Relaxed structures: MgIn2O4

In MgIn2O4, every In atom was replaced by Al, Ga, Y or La. Each began in the structure of MgIn2O4, and the atoms and the lattice relaxed within its symmetry.

MgAl2O4 (Cmce), relaxed in HSE06 (VASP):
{"group": "Cmce", "cell": {"a": 5.552, "b": 10.537, "c": 4.913}, "sites": [["Al", "8f", 0, 0.1752, 0.5962], ["Mg", "4a", 0, 0, 0], ["O", "8e", 0.25, 0.0918, 0.75], ["O", "8f", 0, 0.1726, 0.2424]]}

MgAl2O4 (Cmce), relaxed in PBEsol (VASP):
{"group": "Cmce", "cell": {"a": 5.548, "b": 10.552, "c": 4.924}, "sites": [["Al", "8f", 0, 0.1751, 0.5936], ["Mg", "4a", 0, 0, 0], ["O", "8e", 0.25, 0.0912, 0.75], ["O", "8f", 0, 0.1716, 0.2384]]}

MgAl2O4 (Cmce), relaxed in r2SCAN (VASP):
{"group": "Cmce", "cell": {"a": 5.551, "b": 10.509, "c": 4.909}, "sites": [["Al", "8f", 0, 0.1747, 0.5956], ["Mg", "4a", 0, 0, 0], ["O", "8e", 0.25, 0.0914, 0.75], ["O", "8f", 0, 0.1723, 0.2412]]}

MgGa2O4 (Cmce), relaxed in PBEsol (VASP):
{"group": "Cmce", "cell": {"a": 5.623, "b": 10.76, "c": 5.038}, "sites": [["Ga", "8f", 0, 0.173, 0.581], ["Mg", "4a", 0, 0, 0], ["O", "8e", 0.25, 0.0843, 0.75], ["O", "8f", 0, 0.1681, 0.2196]]}

MgGa2O4 (Cmce), relaxed in r2SCAN (VASP):
{"group": "Cmce", "cell": {"a": 5.635, "b": 10.724, "c": 5.039}, "sites": [["Ga", "8f", 0, 0.1719, 0.5807], ["Mg", "4a", 0, 0, 0], ["O", "8e", 0.25, 0.0838, 0.75], ["O", "8f", 0, 0.1683, 0.219]]}

MgY2O4 (Cmce), unstable to distortion according to a learned potential, relaxed in PBEsol (VASP):
{"group": "Cmce", "cell": {"a": 5.329, "b": 11.49, "c": 5.526}, "sites": [["Mg", "4a", 0, 0, 0], ["O", "8e", 0.25, 0.0306, 0.25], ["O", "8f", 0, 0.1823, 0.9044], ["Y", "8f", 0, 0.1395, 0.5124]]}

MgY2O4 (Cmce), unstable to distortion according to a learned potential, relaxed in r2SCAN (VASP):
{"group": "Cmce", "cell": {"a": 5.338, "b": 11.552, "c": 5.538}, "sites": [["Mg", "4a", 0, 0, 0], ["O", "8e", 0.25, 0.0288, 0.25], ["O", "8f", 0, 0.1821, 0.907], ["Y", "8f", 0, 0.1392, 0.5137]]}

MgLa2O4 (Cmce), relaxed in HSE06 (VASP):
{"group": "Cmce", "cell": {"a": 5.502, "b": 12.398, "c": 5.61}, "sites": [["La", "8f", 0, 0.1374, 0.5122], ["Mg", "4a", 0, 0, 0], ["O", "8e", 0.25, 0.0154, 0.25], ["O", "8f", 0, 0.1783, 0.9382]]}

MgLa2O4 (Cmce), relaxed in PBEsol (VASP):
{"group": "Cmce", "cell": {"a": 5.482, "b": 12.331, "c": 5.595}, "sites": [["La", "8f", 0, 0.1374, 0.5121], ["Mg", "4a", 0, 0, 0], ["O", "8e", 0.25, 0.0155, 0.25], ["O", "8f", 0, 0.178, 0.9385]]}

MgLa2O4 (Cmce), held on the lattice of MgIn2O4, relaxed in HSE06 (VASP):
{"group": "Cmce", "cell": {"a": 5.66, "b": 11.394, "c": 5.354}, "sites": [["La", "8f", 0, 0.1358, 0.4926], ["Mg", "4a", 0, 0, 0], ["O", "8e", 0.25, 0.0112, 0.75], ["O", "8f", 0, 0.1753, 0.0415]]}

MgLa2O4 (Cmce), held on the lattice of MgIn2O4, relaxed in PBEsol (VASP):
{"group": "Cmce", "cell": {"a": 5.606, "b": 11.417, "c": 5.366}, "sites": [["La", "8f", 0, 0.1359, 0.4919], ["Mg", "4a", 0, 0, 0], ["O", "8e", 0.25, 0.0119, 0.75], ["O", "8f", 0, 0.1753, 0.044]]}

MgLa2O4 (Cmce), held on the lattice of MgIn2O4, relaxed in r2SCAN (VASP):
{"group": "Cmce", "cell": {"a": 5.605, "b": 11.391, "c": 5.365}, "sites": [["La", "8f", 0, 0.1361, 0.4935], ["Mg", "4a", 0, 0, 0], ["O", "8e", 0.25, 0.0097, 0.75], ["O", "8f", 0, 0.1745, 0.0355]]}
